Crystal record: Mo2IrCo (P3m1)

Mo2IrCo was built from Mo2RuCo (P3m1; itself made from Ru by substitution) by replacing Ru by Ir.

r2SCAN: meta-GGA DFT (VASP), gave the structure
PBEsol: plane-wave DFT (VASP), relaxed for itself
MACE-MPA-0: machine-learned potential, relaxed for itself

Computing times, on virtual CPUs of a shared AMD EPYC server
Method | k-points | One run
r2SCAN (VASP) | 17×17×5 | 2.6 min on 6 CPUs
PBEsol (VASP) | 17×17×5 | 3.5 min on 2 CPUs
MACE-MPA-0 | n/a | under 1 s on 1 CPU
One run is the wall time to compute the 4-atom cell from scratch, at fixed geometry with those k-points, plus any analysis of its bands, orbitals and charges, which differs between methods.

A machine-learned potential finds that this structure, once disturbed, distorts and gains at least 15 meV per atom. r2SCAN tends to overstate a metal's moments. The Fermi velocity is from interpolated bands, which at times puts it 10 to 20% too low. The density of states is a broadened average over interpolated bands, and can be 20% or more from the value at the Fermi level itself. Bulk Mo2IrCo was computed with parallel spins. At its relaxed geometry under PBEsol, the lower of two antiparallel starts ends within 15 meV per magnetic atom, so the true order is left open. That test may not hold for r2SCAN, which finds much larger moments. A review of the runs doubts the density of states from r2SCAN (VASP), as the average over energy may be far from the value at the Fermi level itself, and can even change the other way.

The crystal is trigonal (P3m1). Its primitive cell in extended XYZ format, in Å:
4
Lattice="2.7293 0 0 -1.3646 2.3636 0 0 0 8.862" pbc="T T T"
Co 1.365 0.788 7.775
Mo 1.365 0.788 3.214
Mo 0 1.576 5.702
Ir 0 1.576 1.033

Formation energy (eV/atom): r2SCAN gives 0.131, PBEsol gives 0.086, MACE-MPA-0 gives 0.102
Spin moment per atom (μB): r2SCAN gives 0.34, PBEsol gives 0.15
Volume per atom (Å³): r2SCAN gives 14.29, PBEsol gives 13.88, MACE-MPA-0 gives 14.05
Density of states at E_F (states/eV per atom): r2SCAN gives 0.81, PBEsol gives 0.96
Mean Fermi velocity (10⁵ m/s): r2SCAN gives 4.0, PBEsol gives 3.5

It has no band gap in r2SCAN, and the states at the Fermi level are mainly Mo d, Co d and Ir d.

At 0 K, MACE-MPA-0 finds almost no stiffness against one strain. In r2SCAN it is unstable against its elements.